Relaxed structures: HfTiV2O8

In HfTiV2O8, a fraction x of the V atoms was replaced by Mo. Every composition used one cell of 12 atoms with 2 of these sites, and the atoms and the lattice relaxed.

HfTiVMoO8 (P2), spin-polarized, unstable to distortion according to a learned potential, relaxed in PBEsol (SIESTA):
{"group": "P2", "cell": {"a": 5.462, "b": 5.47, "c": 5.575, "beta": 119.14}, "sites": [["Hf", "1b", 0, 0.2531, 0.5], ["Mo", "1a", 0, 0.9981, 0], ["O", "2e", 0.2074, 0.9854, 0.4076], ["O", "2e", 0.2148, 0.2557, 0.9316], ["O", "2e", 0.2951, 0.7549, 0.0878], ["O", "2e", 0.3038, 0.5039, 0.5935], ["Ti", "1c", 0.5, 0.5069, 0], ["V", "1d", 0.5, 0.7423, 0.5]]}

HfTiMo2O8 (P2), spin-polarized, relaxed in PBEsol (SIESTA):
{"group": "P2", "cell": {"a": 5.546, "b": 5.552, "c": 5.621, "beta": 119.32}, "sites": [["Hf", "1b", 0, 0.2493, 0.5], ["Mo", "1a", 0, 0.0025, 0], ["Mo", "1d", 0.5, 0.7435, 0.5], ["O", "2e", 0.2097, 0.9908, 0.4152], ["O", "2e", 0.2163, 0.2585, 0.9309], ["O", "2e", 0.2951, 0.7536, 0.0848], ["O", "2e", 0.3003, 0.4998, 0.5923], ["Ti", "1c", 0.5, 0.4994, 0]]}
